Relaxed structures: GeSb2Te4

In GeSb2Te4, every Ge atom was replaced by Sn or Pb. Each began in the structure of GeSb2Te4, and the atoms and the lattice relaxed within its symmetry.

SnSb2Te4 (I-4m2), unstable to distortion according to a learned potential, relaxed in PBEsol (GPAW):
{"group": "I-4m2", "cell": {"a": 6.1, "c": 12.158}, "sites": [["Sb", "2b", 0, 0, 0.5], ["Sb", "2d", 0, 0.5, 0.75], ["Sn", "2a", 0, 0, 0], ["Te", "4e", 0, 0, 0.2524], ["Te", "4f", 0, 0.5, 0.0007]]}

SnSb2Te4 (I-4m2), held on the lattice of GeSb2Te4, relaxed in PBEsol (GPAW):
{"group": "I-4m2", "cell": {"a": 6.002, "c": 11.848}, "sites": [["Sb", "2b", 0, 0, 0.5], ["Sb", "2d", 0, 0.5, 0.75], ["Sn", "2a", 0, 0, 0], ["Te", "4e", 0, 0, 0.2512], ["Te", "4f", 0, 0.5, 0.0074]]}
